Relaxed structures: Hf6PdCu

In Hf6PdCu, one Cu atom in 4 was replaced by Ag or Cd. All runs used one cell of 32 atoms, in which the atoms and the lattice relaxed.

Hf6PdCu (C2/m), relaxed in r2SCAN:
{"group": "C2/m", "cell": {"a": 6.318, "b": 6.317, "c": 8.522, "beta": 111.74}, "sites": [["Cu", "2b", 0, 0.5, 0], ["Hf", "4i", 0.2491, 0.5, 0.4981], ["Hf", "8j", 0.1374, 0.25, 0.7746], ["Pd", "2a", 0, 0, 0]]}

Hf6PdCu (C2/m), relaxed in PBEsol:
{"group": "C2/m", "cell": {"a": 6.269, "b": 6.266, "c": 8.418, "beta": 111.86}, "sites": [["Cu", "2b", 0, 0.5, 0], ["Hf", "4i", 0.2492, 0.5, 0.4985], ["Hf", "8j", 0.1367, 0.25, 0.7737], ["Pd", "2a", 0, 0, 0]]}

Hf6PdCu (C2/m), relaxed in r2SCAN+rVV10:
{"group": "C2/m", "cell": {"a": 6.293, "b": 6.291, "c": 8.485, "beta": 111.75}, "sites": [["Cu", "2b", 0, 0.5, 0], ["Hf", "4i", 0.2491, 0.5, 0.4981], ["Hf", "8j", 0.1374, 0.25, 0.7746], ["Pd", "2a", 0, 0, 0]]}

Hf6PdCu (C2/m), relaxed in HSE06:
{"group": "C2/m", "cell": {"a": 6.348, "b": 6.347, "c": 8.596, "beta": 111.67}, "sites": [["Cu", "2b", 0, 0.5, 0], ["Hf", "4i", 0.2486, 0.5, 0.4972], ["Hf", "8j", 0.1371, 0.25, 0.7739], ["Pd", "2a", 0, 0, 0]]}

Hf6PdCu (started in C2/m), relaxed in HISS:
{"group": "I4/mmm", "cell": {"a": 4.491, "c": 16.006}, "sites": [["Cu", "2b", 0, 0, 0.5], ["Hf", "4e", 0, 0, 0.2516], ["Hf", "8g", 0, 0.5, 0.1128], ["Pd", "2a", 0, 0, 0]]}

Ag substituting for Cu in Hf6PdCu (C2/m), 1 in 4, relaxed in r2SCAN:
{"group": "C2/m", "cell": {"a": 12.659, "b": 12.656, "c": 8.558, "beta": 111.69}, "sites": [["Ag", "2b", 0, 0.5, 0], ["Cu", "2a", 0, 0, 0], ["Cu", "4e", 0.25, 0.25, 0], ["Hf", "4i", 0.1239, 0, 0.4972], ["Hf", "4i", 0.1247, 0.5, 0.497], ["Hf", "8j", 0.0688, 0.1249, 0.7755], ["Hf", "8j", 0.0696, 0.3731, 0.7698], ["Hf", "8j", 0.1252, 0.2495, 0.5007], ["Hf", "8j", 0.1814, 0.1247, 0.2257], ["Hf", "8j", 0.1843, 0.373, 0.2291], ["Pd", "4g", 0, 0.25, 0], ["Pd", "4i", 0.25, 0.5, 0.9998]]}

Ag substituting for Cu in Hf6PdCu (C2/m), 1 in 4, relaxed in PBEsol:
{"group": "C2/m", "cell": {"a": 12.556, "b": 12.549, "c": 8.457, "beta": 111.79}, "sites": [["Ag", "2b", 0, 0.5, 0], ["Cu", "2a", 0, 0, 0], ["Cu", "4e", 0.25, 0.25, 0], ["Hf", "4i", 0.1238, 0, 0.4977], ["Hf", "4i", 0.1249, 0.5, 0.4973], ["Hf", "8j", 0.0686, 0.1248, 0.7746], ["Hf", "8j", 0.0694, 0.3732, 0.7687], ["Hf", "8j", 0.125, 0.2494, 0.5001], ["Hf", "8j", 0.1816, 0.1247, 0.2266], ["Hf", "8j", 0.1846, 0.373, 0.2302], ["Pd", "4g", 0, 0.2505, 0], ["Pd", "4i", 0.2494, 0.5, 0.9997]]}

Ag substituting for Cu in Hf6PdCu (C2/m), 1 in 4, relaxed in r2SCAN+rVV10:
{"group": "C2/m", "cell": {"a": 12.609, "b": 12.604, "c": 8.521, "beta": 111.7}, "sites": [["Ag", "2b", 0, 0.5, 0], ["Cu", "2a", 0, 0, 0], ["Cu", "4e", 0.25, 0.25, 0], ["Hf", "4i", 0.1238, 0, 0.4971], ["Hf", "4i", 0.1248, 0.5, 0.4971], ["Hf", "8j", 0.0688, 0.1249, 0.7756], ["Hf", "8j", 0.0696, 0.3731, 0.7697], ["Hf", "8j", 0.1251, 0.2495, 0.5006], ["Hf", "8j", 0.1813, 0.1248, 0.2256], ["Hf", "8j", 0.1844, 0.373, 0.2292], ["Pd", "4g", 0, 0.2503, 0], ["Pd", "4i", 0.2496, 0.5, 0.9995]]}

Ag substituting for Cu in Hf6PdCu (C2/m), 1 in 4, relaxed in HSE06:
{"group": "C2/m", "cell": {"a": 12.717, "b": 12.715, "c": 8.631, "beta": 111.61}, "sites": [["Ag", "2b", 0, 0.5, 0], ["Cu", "2a", 0, 0, 0], ["Cu", "4e", 0.25, 0.25, 0], ["Hf", "4i", 0.1237, 0, 0.4962], ["Hf", "4i", 0.1247, 0.5, 0.4972], ["Hf", "8j", 0.0687, 0.1249, 0.7747], ["Hf", "8j", 0.0692, 0.3733, 0.7694], ["Hf", "8j", 0.1254, 0.2496, 0.5017], ["Hf", "8j", 0.1814, 0.1249, 0.2261], ["Hf", "8j", 0.1843, 0.3733, 0.2298], ["Pd", "4g", 0, 0.2503, 0], ["Pd", "4i", 0.2494, 0.5, 0.9989]]}

Ag substituting for Cu in Hf6PdCu (C2/m), 1 in 4, relaxed in HISS:
{"group": "C2/m", "cell": {"a": 12.72, "b": 12.719, "c": 8.647, "beta": 111.59}, "sites": [["Ag", "2b", 0, 0.5, 0], ["Cu", "2a", 0, 0, 0], ["Cu", "4e", 0.25, 0.25, 0], ["Hf", "4i", 0.1237, 0, 0.4961], ["Hf", "4i", 0.1246, 0.5, 0.497], ["Hf", "8j", 0.0687, 0.1248, 0.7749], ["Hf", "8j", 0.0691, 0.3733, 0.7697], ["Hf", "8j", 0.1256, 0.2497, 0.5022], ["Hf", "8j", 0.1813, 0.1249, 0.2259], ["Hf", "8j", 0.1842, 0.3734, 0.2296], ["Pd", "4g", 0, 0.2503, 0], ["Pd", "4i", 0.2492, 0.5, 0.9985]]}

Cd substituting for Cu in Hf6PdCu (C2/m), 1 in 4, relaxed in r2SCAN:
{"group": "C2/m", "cell": {"a": 12.65, "b": 12.647, "c": 8.606, "beta": 111.56}, "sites": [["Cd", "2b", 0, 0.5, 0], ["Cu", "2a", 0, 0, 0], ["Cu", "4e", 0.25, 0.25, 0], ["Hf", "4i", 0.1232, 0, 0.4965], ["Hf", "4i", 0.1251, 0.5, 0.4965], ["Hf", "8j", 0.0688, 0.1247, 0.7763], ["Hf", "8j", 0.0701, 0.3721, 0.7672], ["Hf", "8j", 0.1249, 0.249, 0.4999], ["Hf", "8j", 0.1813, 0.1245, 0.2254], ["Hf", "8j", 0.1861, 0.3719, 0.2312], ["Pd", "4g", 0, 0.2522, 0], ["Pd", "4i", 0.2477, 0.5, 0.9992]]}

Cd substituting for Cu in Hf6PdCu (C2/m), 1 in 4, relaxed in PBEsol:
{"group": "C2/m", "cell": {"a": 12.535, "b": 12.525, "c": 8.515, "beta": 111.58}, "sites": [["Cd", "2b", 0, 0.5, 0], ["Cu", "2a", 0, 0, 0], ["Cu", "4e", 0.25, 0.25, 0], ["Hf", "4i", 0.1232, 0, 0.4968], ["Hf", "4i", 0.1254, 0.5, 0.4973], ["Hf", "8j", 0.0686, 0.1246, 0.775], ["Hf", "8j", 0.0698, 0.3721, 0.7662], ["Hf", "8j", 0.1247, 0.2489, 0.4991], ["Hf", "8j", 0.1814, 0.1246, 0.2264], ["Hf", "8j", 0.1864, 0.3721, 0.2326], ["Pd", "4g", 0, 0.2521, 0], ["Pd", "4i", 0.2476, 0.5, 0.9987]]}

Cd substituting for Cu in Hf6PdCu (C2/m), 1 in 4, relaxed in r2SCAN+rVV10:
{"group": "C2/m", "cell": {"a": 12.596, "b": 12.591, "c": 8.571, "beta": 111.56}, "sites": [["Cd", "2b", 0, 0.5, 0], ["Cu", "2a", 0, 0, 0], ["Cu", "4e", 0.25, 0.25, 0], ["Hf", "4i", 0.1231, 0, 0.4964], ["Hf", "4i", 0.1252, 0.5, 0.4966], ["Hf", "8j", 0.0689, 0.1247, 0.7763], ["Hf", "8j", 0.0701, 0.3721, 0.7672], ["Hf", "8j", 0.1249, 0.249, 0.4998], ["Hf", "8j", 0.1812, 0.1246, 0.2253], ["Hf", "8j", 0.1861, 0.3719, 0.2313], ["Pd", "4g", 0, 0.2523, 0], ["Pd", "4i", 0.2475, 0.5, 0.9989]]}

Cd substituting for Cu in Hf6PdCu (C2/m), 1 in 4, relaxed in HSE06:
{"group": "C2/m", "cell": {"a": 12.714, "b": 12.712, "c": 8.673, "beta": 111.51}, "sites": [["Cd", "2b", 0, 0.5, 0], ["Cu", "2a", 0, 0, 0], ["Cu", "4e", 0.25, 0.25, 0], ["Hf", "4i", 0.1232, 0, 0.4959], ["Hf", "4i", 0.1248, 0.5, 0.496], ["Hf", "8j", 0.0686, 0.1247, 0.7755], ["Hf", "8j", 0.0698, 0.3723, 0.7671], ["Hf", "8j", 0.1252, 0.2492, 0.5011], ["Hf", "8j", 0.1814, 0.1246, 0.226], ["Hf", "8j", 0.186, 0.3721, 0.2315], ["Pd", "4g", 0, 0.2531, 0], ["Pd", "4i", 0.2469, 0.5, 0.9995]]}

Cd substituting for Cu in Hf6PdCu (C2/m), 1 in 4, relaxed in HISS:
{"group": "C2/m", "cell": {"a": 12.735, "b": 12.731, "c": 8.673, "beta": 111.54}, "sites": [["Cd", "2b", 0, 0.5, 0], ["Cu", "2a", 0, 0, 0], ["Cu", "4e", 0.25, 0.25, 0], ["Hf", "4i", 0.1232, 0, 0.4959], ["Hf", "4i", 0.1247, 0.5, 0.4954], ["Hf", "8j", 0.0687, 0.1246, 0.7757], ["Hf", "8j", 0.0699, 0.3722, 0.7675], ["Hf", "8j", 0.1254, 0.2492, 0.5017], ["Hf", "8j", 0.1813, 0.1245, 0.2259], ["Hf", "8j", 0.1858, 0.3721, 0.2309], ["Pd", "4g", 0, 0.2538, 0], ["Pd", "4i", 0.2461, 0.5, 0.9993]]}
